Computed properties of Cu4AlGa3Se2Te6 (P1)

Cu4AlGa3Se2Te6 was modelled from Cu2Ga2SeTe3 (C2) by rearranging the Cu and Ga atoms into a pattern of space group Cm, then replacing 25% of the Ga by Al in an ordered pattern.

Method
We optimised the atoms and lattice with plane-wave r2SCAN in VASP. We then ran the hybrid HSE06 (VASP) on the result. For comparison we relaxed it with PBEsol (VASP).

Computing times, on virtual CPUs of a shared Intel Xeon server
Method | k-points | One run
r2SCAN (VASP) | 4×4×3 | not given
r2SCAN (GPAW) | 4×4×3 | 19 min on 8 CPUs
PBEsol (VASP) | 4×4×3 | not given
sX-LDA (VASP) | 2×2×2 | not given
HSE06 (VASP) | 2×2×2 | not given
One run is the wall time to compute the 16-atom cell from scratch, at fixed geometry with those k-points, plus any analysis of its bands, orbitals and charges, which differs between methods.

Spin-orbit coupling is left out of the properties listed below, though the crystal holds Te.

Structure
The crystal is triclinic (P1). Its primitive cell in POSCAR format:
Cu4AlGa3Se2Te6
1.0
6.6051 -2.9894 -0.0191
3.9434 2.9647 5.2992
-2.6293 -5.9311 5.3087
Cu Al Ga Se Te
4 1 3 2 6
Direct
0.7503 0.4857 0.3764
0.2515 0.9901 0.8697
0.2597 0.5201 0.6357
0.7828 0.9942 0.635
0.7403 0.0025 0.137
0.7534 0.4913 0.8832
0.253 0.9907 0.4108
0.2591 0.4757 0.1374
0.6309 0.3652 0.137
0.1316 0.8693 0.6396
0.6293 0.3644 0.6311
0.1333 0.8721 0.1334
0.627 0.8762 0.8768
0.1221 0.3766 0.3996
0.1385 0.3636 0.8741
0.6381 0.8614 0.3959

Properties
Property | Method and value
Band gap (eV) | r2SCAN gives 0.12, HSE06 gives 0.69, PBEsol gives 0.00
Formation energy (eV/atom) | r2SCAN gives −0.389, PBEsol gives −0.274
Volume per atom (Å³) | r2SCAN gives 26.01, PBEsol gives 25.54

The r2SCAN gap is so narrow that the bands may be crossed or inverted.

Stability
At 0 K, the machine-learned potential MACE-MPA-0 finds no imaginary vibration at the zone centre.